Crystal record: Sr3Mn6Si2 (I-42m)

The starting structure is that of Eu3Ni6Si2 (Im-3m), with Ni replaced by Mn, and Eu replaced by Sr.

Method
VASP relaxed the atoms and the lattice in PBE, with PBE PAW potentials (Si, Mn_pv, Sr_sv), a 520 eV cutoff, Gaussian smearing of 0.1 eV and 4×4×4 k-points along the computed cell's own vectors. The spins are collinear and spin–orbit coupling is left out, so no moment has an orbital part. An atom's moment is the part within a sphere round it, so the atoms' moments needn't add up to the cell's. In a test, such moments on V to Ni lay typically 0.2 to 0.4 μB from measured ordered moments. In a test, a search of spin orders like the one below ended with antiparallel spins for three in four known antiferromagnets, and with parallel ones for seven in eight ferromagnets.

Computing times, on virtual CPUs of a shared Intel Xeon server
Method | k-points | Work | Runs | Total CPU time
PBE (VASP) | 4×4×4 | 1 cell of 22 atoms, relaxed | 9 | 9.7 h
A total includes any relaxation, mostly from another method's geometry, and further runs for band edges, spin states, other properties or references, whose cells and meshes can differ.

The PBE formation energy is against the pure elements, each relaxed by the same method, and has no fitted corrections. In a test on known compounds, such values lay typically 0.05 eV per atom from measured enthalpies, and over 0.18 in one case of ten.

Results
Property | Method and value
Net spin moment of the 22-atom cell | PBE gives 0.00 μB
Formation energy | PBE gives 0.147 eV/atom
Volume | PBE gives 19.49 Å³ per atom

In PBE the state given has antiparallel spins that cancel, and no gap or one of under 0.1 eV. Its spins started with sizes of 4 μB on Mn. The crystal was first relaxed from a start with parallel spins, and two other patterns of signs were then tried at that geometry. The lower lay 91 meV per atom of Mn below the first state, so it was relaxed in its turn and is the one given. The first had parallel spins, with a net moment of 38.80 μB for this cell. An order that wasn't tried may lie lower. The relaxation kept the symmetry of the atoms and their starting spins. Any distortions of under 0.02 Å were then averaged out. The crystal started in the space group Im-3m and ended in I-42m. That change may belong to this one state at 0 K, and need not be seen in a sample.

As the formation energy is positive, the crystal is unstable against its elements in this method.

Structure
The crystal is tetragonal (I-42m). Its 22-atom cell in extended XYZ format, in Å:
22
Lattice="-4.8076 4.7223 4.7223 4.8076 -4.7223 4.7223 4.8076 4.7223 -4.7223" pbc="T T T"
Si 2.541 2.32 -2.32
Si 2.541 -2.32 2.32
Si 7.074 2.32 2.32
Si 2.266 2.402 2.402
Mn 3.2 3.174 0.05
Mn 3.2 -0.05 6.271
Mn 4.831 -1.452 1.452
Mn 3.2 6.271 -0.05
Mn 3.2 0.05 3.174
Mn 4.831 1.452 -1.452
Mn 1.608 -1.549 4.672
Mn 1.608 4.672 -1.549
Mn -0.023 3.27 3.27
Mn 1.608 1.549 4.772
Mn 1.608 4.772 1.549
Mn 4.784 1.452 1.452
Sr 0 0 6.851
Sr 0 2.594 0
Sr 2.494 0 0
Sr 0 0 2.594
Sr 0 6.851 0
Sr 7.121 0 0

Spin moments in μB, in the same order of atoms:
PBE: −0.01 −0.01 0.01 0.01 3.31 3.31 3.35 3.31 3.31 3.35 −3.31 −3.31 −3.35 −3.31 −3.31 −3.35 0.00 0.00 −0.03 0.00 0.00 0.03